Relaxed structures: Ag4Cd2SnGeS8

Hydrostatic pressure was applied to Ag4Cd2SnGeS8. The atoms and the lattice relaxed at each pressure.

Ag4Cd2SnGeS8 (Pm), relaxed in r2SCAN (VASP):
{"group": "Pm", "cell": {"a": 6.714, "b": 7.921, "c": 7.149, "beta": 90.29}, "sites": [["Ag", "2c", 0.5068, 0.2672, 0.8304], ["Ag", "2c", 0.9984, 0.2558, 0.1743], ["Cd", "1a", 0.5154, 0, 0.3493], ["Cd", "1b", 0.0241, 0.5, 0.6435], ["Ge", "1b", 0.5197, 0.5, 0.3287], ["S", "1a", 0.1339, 0, 0.3537], ["S", "1a", 0.6547, 0, 0.6798], ["S", "1b", 0.1879, 0.5, 0.3258], ["S", "1b", 0.6419, 0.5, 0.6186], ["S", "2c", 0.1298, 0.245, 0.8388], ["S", "2c", 0.6249, 0.2713, 0.1718], ["Sn", "1a", 0.0135, 0, 0.67]]}

Ag4Cd2SnGeS8 (Pm), at 1.5 GPa, relaxed in r2SCAN (VASP):
{"group": "Pm", "cell": {"a": 6.674, "b": 7.837, "c": 7.09, "beta": 90.35}, "sites": [["Ag", "2c", 0.5052, 0.2695, 0.8283], ["Ag", "2c", 0.9963, 0.2555, 0.1761], ["Cd", "1a", 0.5161, 0, 0.3496], ["Cd", "1b", 0.0261, 0.5, 0.6436], ["Ge", "1b", 0.5206, 0.5, 0.3269], ["S", "1a", 0.1349, 0, 0.3542], ["S", "1a", 0.6539, 0, 0.6813], ["S", "1b", 0.1883, 0.5, 0.3251], ["S", "1b", 0.6446, 0.5, 0.6174], ["S", "2c", 0.1303, 0.2457, 0.8419], ["S", "2c", 0.6247, 0.27, 0.1691], ["Sn", "1a", 0.0134, 0, 0.6712]]}

Ag4Cd2SnGeS8 (Pm), at 1.5 GPa, relaxed in PBEsol (VASP):
{"group": "Pm", "cell": {"a": 6.605, "b": 7.806, "c": 6.973, "beta": 90.23}, "sites": [["Ag", "2c", 0.5045, 0.2657, 0.8274], ["Ag", "2c", 0.9973, 0.2551, 0.1781], ["Cd", "1a", 0.5176, 0, 0.3476], ["Cd", "1b", 0.0235, 0.5, 0.6447], ["Ge", "1b", 0.5202, 0.5, 0.3277], ["S", "1a", 0.1357, 0, 0.3466], ["S", "1a", 0.6504, 0, 0.6836], ["S", "1b", 0.1832, 0.5, 0.3217], ["S", "1b", 0.6415, 0.5, 0.6253], ["S", "2c", 0.1325, 0.2474, 0.8441], ["S", "2c", 0.6279, 0.269, 0.1665], ["Sn", "1a", 0.0145, 0, 0.6705]]}

Ag4Cd2SnGeS8 (Pm), at 3 GPa, relaxed in r2SCAN (VASP):
{"group": "Pm", "cell": {"a": 6.639, "b": 7.755, "c": 7.04, "beta": 90.43}, "sites": [["Ag", "2c", 0.5035, 0.2726, 0.8251], ["Ag", "2c", 0.9937, 0.2547, 0.1787], ["Cd", "1a", 0.5173, 0, 0.3502], ["Cd", "1b", 0.0288, 0.5, 0.6438], ["Ge", "1b", 0.5211, 0.5, 0.3244], ["S", "1a", 0.1363, 0, 0.3557], ["S", "1a", 0.6535, 0, 0.6831], ["S", "1b", 0.1887, 0.5, 0.3245], ["S", "1b", 0.6481, 0.5, 0.6148], ["S", "2c", 0.1307, 0.2464, 0.8456], ["S", "2c", 0.624, 0.2687, 0.1658], ["Sn", "1a", 0.0133, 0, 0.6731]]}

Ag4Cd2SnGeS8 (Pm), at 3 GPa, relaxed in PBEsol (VASP):
{"group": "Pm", "cell": {"a": 6.575, "b": 7.73, "c": 6.926, "beta": 90.28}, "sites": [["Ag", "2c", 0.5026, 0.2678, 0.8253], ["Ag", "2c", 0.9949, 0.2544, 0.18], ["Cd", "1a", 0.5189, 0, 0.3485], ["Cd", "1b", 0.0256, 0.5, 0.6439], ["Ge", "1b", 0.5208, 0.5, 0.3263], ["S", "1a", 0.1375, 0, 0.3476], ["S", "1a", 0.6505, 0, 0.6852], ["S", "1b", 0.1839, 0.5, 0.3207], ["S", "1b", 0.6444, 0.5, 0.6237], ["S", "2c", 0.1325, 0.2481, 0.8468], ["S", "2c", 0.6273, 0.268, 0.1642], ["Sn", "1a", 0.0148, 0, 0.6716]]}

Ag4Cd2SnGeS8 (Pm), at 4.5 GPa, relaxed in r2SCAN (VASP):
{"group": "Pm", "cell": {"a": 6.604, "b": 7.67, "c": 7.004, "beta": 90.59}, "sites": [["Ag", "2c", 0.5016, 0.2778, 0.8207], ["Ag", "2c", 0.9905, 0.2537, 0.1815], ["Cd", "1a", 0.5183, 0, 0.3515], ["Cd", "1b", 0.0343, 0.5, 0.6445], ["Ge", "1b", 0.522, 0.5, 0.3212], ["S", "1a", 0.1373, 0, 0.3586], ["S", "1a", 0.6522, 0, 0.6854], ["S", "1b", 0.1893, 0.5, 0.3242], ["S", "1b", 0.6538, 0.5, 0.6104], ["S", "2c", 0.1311, 0.2467, 0.8504], ["S", "2c", 0.6224, 0.267, 0.1617], ["Sn", "1a", 0.0127, 0, 0.6755]]}

Ag4Cd2SnGeS8 (Pm), at 4.5 GPa, relaxed in PBEsol (VASP):
{"group": "Pm", "cell": {"a": 6.547, "b": 7.651, "c": 6.887, "beta": 90.35}, "sites": [["Ag", "2c", 0.5005, 0.2712, 0.8223], ["Ag", "2c", 0.9921, 0.2534, 0.1825], ["Cd", "1a", 0.5205, 0, 0.3498], ["Cd", "1b", 0.0291, 0.5, 0.6434], ["Ge", "1b", 0.5216, 0.5, 0.3241], ["S", "1a", 0.1394, 0, 0.3496], ["S", "1a", 0.6501, 0, 0.6873], ["S", "1b", 0.1848, 0.5, 0.3198], ["S", "1b", 0.6484, 0.5, 0.6207], ["S", "2c", 0.1323, 0.2487, 0.8504], ["S", "2c", 0.6263, 0.2666, 0.161], ["Sn", "1a", 0.0145, 0, 0.6731]]}
